Relaxed structures: La2LuAl3O9

Hydrostatic pressure was applied to La2LuAl3O9. The atoms and the lattice relaxed at each pressure.

La2LuAl3O9 (Cmmm), at 2.5 GPa, relaxed in PBE (VASP):
{"group": "Cmmm", "cell": {"a": 5.312, "b": 15.902, "c": 3.75}, "sites": [["Al", "2a", 0, 0, 0], ["Al", "4i", 0, 0.3354, 0], ["La", "4j", 0, 0.1646, 0.5], ["Lu", "2c", 0, 0.5, 0.5], ["O", "2d", 0, 0, 0.5], ["O", "4e", 0.25, 0.25, 0], ["O", "4j", 0, 0.3391, 0.5], ["O", "8p", 0.245, 0.4194, 0]]}

La2LuAl3O9 (Cmmm), at 5 GPa, relaxed in PBE (VASP):
{"group": "Cmmm", "cell": {"a": 5.291, "b": 15.841, "c": 3.735}, "sites": [["Al", "2a", 0, 0, 0], ["Al", "4i", 0, 0.3354, 0], ["La", "4j", 0, 0.1647, 0.5], ["Lu", "2c", 0, 0.5, 0.5], ["O", "2d", 0, 0, 0.5], ["O", "4e", 0.25, 0.25, 0], ["O", "4j", 0, 0.339, 0.5], ["O", "8p", 0.2449, 0.4194, 0]]}

La2LuAl3O9 (Cmmm), at 7.5 GPa, relaxed in PBE (VASP):
{"group": "Cmmm", "cell": {"a": 5.272, "b": 15.782, "c": 3.721}, "sites": [["Al", "2a", 0, 0, 0], ["Al", "4i", 0, 0.3353, 0], ["La", "4j", 0, 0.1647, 0.5], ["Lu", "2c", 0, 0.5, 0.5], ["O", "2d", 0, 0, 0.5], ["O", "4e", 0.25, 0.25, 0], ["O", "4j", 0, 0.3389, 0.5], ["O", "8p", 0.2447, 0.4195, 0]]}
